Relaxed structures: Al2AsSb

In Al2AsSb, every Al atom was replaced by B or Ga. Each began in the structure of Al2AsSb, and the atoms and the lattice relaxed within its symmetry.

Al2AsSb (P3m1), relaxed in revPBE (GPAW):
{"group": "P3m1", "cell": {"a": 4.242, "c": 6.987}, "sites": [["Al", "1b", "1/3", "2/3", 0.0159], ["Al", "1c", "2/3", "1/3", 0.4846], ["As", "1b", "1/3", "2/3", 0.3754], ["Sb", "1c", "2/3", "1/3", 0.8721]]}

Al2AsSb (P3m1), relaxed in WC (SIESTA):
{"group": "P3m1", "cell": {"a": 4.197, "c": 6.917}, "sites": [["Al", "1b", "1/3", "2/3", 0.0164], ["Al", "1c", "2/3", "1/3", 0.4843], ["As", "1b", "1/3", "2/3", 0.3759], ["Sb", "1c", "2/3", "1/3", 0.8714]]}

B2AsSb (P3m1), relaxed in PBEsol (VASP):
{"group": "P3m1", "cell": {"a": 3.528, "c": 5.847}, "sites": [["As", "1b", "1/3", "2/3", 0.3712], ["B", "1b", "1/3", "2/3", 0.017], ["B", "1c", "2/3", "1/3", 0.4847], ["Sb", "1c", "2/3", "1/3", 0.875]]}

B2AsSb (P3m1), relaxed in revPBE (GPAW):
{"group": "P3m1", "cell": {"a": 3.571, "c": 5.909}, "sites": [["As", "1b", "1/3", "2/3", 0.371], ["B", "1b", "1/3", "2/3", 0.0155], ["B", "1c", "2/3", "1/3", 0.4858], ["Sb", "1c", "2/3", "1/3", 0.8757]]}

B2AsSb (P3m1), relaxed in WC (SIESTA):
{"group": "P3m1", "cell": {"a": 3.555, "c": 5.886}, "sites": [["As", "1b", "1/3", "2/3", 0.3714], ["B", "1b", "1/3", "2/3", 0.0156], ["B", "1c", "2/3", "1/3", 0.4858], ["Sb", "1c", "2/3", "1/3", 0.8752]]}

Ga2AsSb (P3m1), relaxed in revPBE (GPAW):
{"group": "P3m1", "cell": {"a": 4.259, "c": 7.017}, "sites": [["As", "1b", "1/3", "2/3", 0.374], ["Ga", "1b", "1/3", "2/3", 0.0139], ["Ga", "1c", "2/3", "1/3", 0.4866], ["Sb", "1c", "2/3", "1/3", 0.8735]]}

Ga2AsSb (P3m1), relaxed in WC (SIESTA):
{"group": "P3m1", "cell": {"a": 4.186, "c": 6.896}, "sites": [["As", "1b", "1/3", "2/3", 0.3746], ["Ga", "1b", "1/3", "2/3", 0.0148], ["Ga", "1c", "2/3", "1/3", 0.4859], ["Sb", "1c", "2/3", "1/3", 0.8728]]}

Ga2AsSb (P3m1), held on the lattice of Al2AsSb, relaxed in revPBE (GPAW):
{"group": "P3m1", "cell": {"a": 4.242, "c": 6.987}, "sites": [["As", "1b", "1/3", "2/3", 0.3742], ["Ga", "1b", "1/3", "2/3", 0.014], ["Ga", "1c", "2/3", "1/3", 0.4865], ["Sb", "1c", "2/3", "1/3", 0.8732]]}

Ga2AsSb (P3m1), held on the lattice of Al2AsSb, relaxed in WC (SIESTA):
{"group": "P3m1", "cell": {"a": 4.197, "c": 6.917}, "sites": [["As", "1b", "1/3", "2/3", 0.3744], ["Ga", "1b", "1/3", "2/3", 0.0147], ["Ga", "1c", "2/3", "1/3", 0.486], ["Sb", "1c", "2/3", "1/3", 0.8729]]}
